Computed properties of Pt8Zn3 (C2/m)

Pt8Zn3 was derived from Pd8Cu3 (C2/m) by replacing Cu by Zn, then replacing Pd by Pt.

How was it computed?
The geometry is from r2SCAN (VASP, 450 eV cutoff) under symmetry constraints. Values from PBEsol (VASP) and the machine-learned potential PET-OMAD-S follow a separate relaxation.

Computing times, on virtual CPUs of a shared Intel Xeon server
Method | k-points | One run
r2SCAN (VASP) | 10×10×4 | 5.5 min on 16 CPUs
PBEsol (VASP) | 10×10×4 | 3 min on 8 CPUs
PET-OMAD-S | n/a | under 1 s on 1 CPU
One run is the wall time to compute the 11-atom cell from scratch, at fixed geometry with those k-points, plus any analysis of its bands, orbitals and charges, which differs between methods.

The density of states is a broadened average over interpolated bands, and can be 20% or more from the value at the Fermi level itself.

What does the calculation predict?
Property | r2SCAN | PBEsol | PET-OMAD-S
Formation energy (eV/atom) | −0.317 | −0.274 | −0.282
Volume per atom (Å³) | 14.90 | 14.62 | 14.57
Bulk modulus (GPa) | n/a | n/a | 217
Density of states within 0.4 eV of E_F (states/eV per atom) | 0.74 | 0.80 | n/a

It has no band gap in r2SCAN, and the states at the Fermi level are mainly Pt d.

What is known of its stability?
At 0 K, PET-OMAD-S finds no imaginary vibration in a supercell of 44 atoms.

Where are the atoms?
The crystal is monoclinic (C2/m). Its primitive cell in fractional coordinates:
a, b, c = 4.787, 4.787, 10.101 Å; α, β, γ = 104.83°, 104.83°, 47.52°
Zn 0 0 0
Zn 0.0895 0.0895 0.639
Zn 0.9105 0.9105 0.361
Pt 0.1926 0.1926 0.2756
Pt 0.8074 0.8074 0.7244
Pt 0.2772 0.2772 0.9124
Pt 0.7228 0.7228 0.0876
Pt 0.3693 0.3693 0.5472
Pt 0.6307 0.6307 0.4528
Pt 0.4581 0.4581 0.1835
Pt 0.5419 0.5419 0.8165